Relaxed structures: Mn3Ge

In Mn3Ge, one Mn atom in 24 was replaced by Fe, Co or Re. All runs used one cell of 32 atoms, in which the atoms and the lattice relaxed.

Fe substituting for Mn in Mn3Ge (Pm-3m), 1 in 24, spin-polarized, relaxed in r2SCAN:
{"group": "P4/mmm", "cell": {"a": 7.569, "c": 7.492}, "sites": [["Fe", "1a", 0, 0, 0], ["Ge", "4j", 0.2504, 0.2504, 0], ["Ge", "4k", 0.2494, 0.2494, 0.5], ["Mn", "1b", 0, 0, 0.5], ["Mn", "1c", 0.5, 0.5, 0], ["Mn", "1d", 0.5, 0.5, 0.5], ["Mn", "2e", 0, 0.5, 0.5], ["Mn", "2f", 0, 0.5, 0], ["Mn", "8s", 0, 0.2482, 0.2463], ["Mn", "8t", 0.2499, 0.5, 0.2497]]}

Fe substituting for Mn in Mn3Ge (Pm-3m), 1 in 24, spin-polarized, relaxed in PBEsol:
{"group": "P4/mmm", "cell": {"a": 7.206, "c": 7.152}, "sites": [["Fe", "1a", 0, 0, 0], ["Ge", "4j", 0.2507, 0.2507, 0], ["Ge", "4k", 0.2496, 0.2496, 0.5], ["Mn", "1b", 0, 0, 0.5], ["Mn", "1c", 0.5, 0.5, 0], ["Mn", "1d", 0.5, 0.5, 0.5], ["Mn", "2e", 0, 0.5, 0.5], ["Mn", "2f", 0, 0.5, 0], ["Mn", "8s", 0, 0.25, 0.2487], ["Mn", "8t", 0.25, 0.5, 0.2502]]}

Co substituting for Mn in Mn3Ge (Pm-3m), 1 in 24, spin-polarized, relaxed in r2SCAN:
{"group": "P4/mmm", "cell": {"a": 7.567, "c": 7.477}, "sites": [["Co", "1a", 0, 0, 0], ["Ge", "4j", 0.2526, 0.2526, 0], ["Ge", "4k", 0.2501, 0.2501, 0.5], ["Mn", "1b", 0, 0, 0.5], ["Mn", "1c", 0.5, 0.5, 0], ["Mn", "1d", 0.5, 0.5, 0.5], ["Mn", "2e", 0, 0.5, 0.5], ["Mn", "2f", 0, 0.5, 0], ["Mn", "8s", 0, 0.2481, 0.2456], ["Mn", "8t", 0.2503, 0.5, 0.2499]]}

Co substituting for Mn in Mn3Ge (Pm-3m), 1 in 24, spin-polarized, relaxed in PBEsol:
{"group": "P4/mmm", "cell": {"a": 7.195, "c": 7.184}, "sites": [["Co", "1a", 0, 0, 0], ["Ge", "4j", 0.25, 0.25, 0], ["Ge", "4k", 0.2499, 0.2499, 0.5], ["Mn", "1b", 0, 0, 0.5], ["Mn", "1c", 0.5, 0.5, 0], ["Mn", "1d", 0.5, 0.5, 0.5], ["Mn", "2e", 0, 0.5, 0.5], ["Mn", "2f", 0, 0.5, 0], ["Mn", "8s", 0, 0.2499, 0.2492], ["Mn", "8t", 0.2496, 0.5, 0.2493]]}

Re substituting for Mn in Mn3Ge (Pm-3m), 1 in 24, spin-polarized, relaxed in r2SCAN:
{"group": "P4/mmm", "cell": {"a": 7.593, "c": 7.621}, "sites": [["Ge", "4j", 0.2483, 0.2483, 0], ["Ge", "4k", 0.2499, 0.2499, 0.5], ["Mn", "1b", 0, 0, 0.5], ["Mn", "1c", 0.5, 0.5, 0], ["Mn", "1d", 0.5, 0.5, 0.5], ["Mn", "2e", 0, 0.5, 0.5], ["Mn", "2f", 0, 0.5, 0], ["Mn", "8s", 0, 0.2492, 0.2517], ["Mn", "8t", 0.2492, 0.5, 0.2492], ["Re", "1a", 0, 0, 0]]}

Re substituting for Mn in Mn3Ge (Pm-3m), 1 in 24, spin-polarized, relaxed in PBEsol:
{"group": "P4/mmm", "cell": {"a": 7.262, "c": 7.147}, "sites": [["Ge", "4j", 0.2571, 0.2571, 0], ["Ge", "4k", 0.2491, 0.2491, 0.5], ["Mn", "1b", 0, 0, 0.5], ["Mn", "1c", 0.5, 0.5, 0], ["Mn", "1d", 0.5, 0.5, 0.5], ["Mn", "2e", 0, 0.5, 0.5], ["Mn", "2f", 0, 0.5, 0], ["Mn", "8s", 0, 0.2525, 0.2496], ["Mn", "8t", 0.2501, 0.5, 0.2525], ["Re", "1a", 0, 0, 0]]}
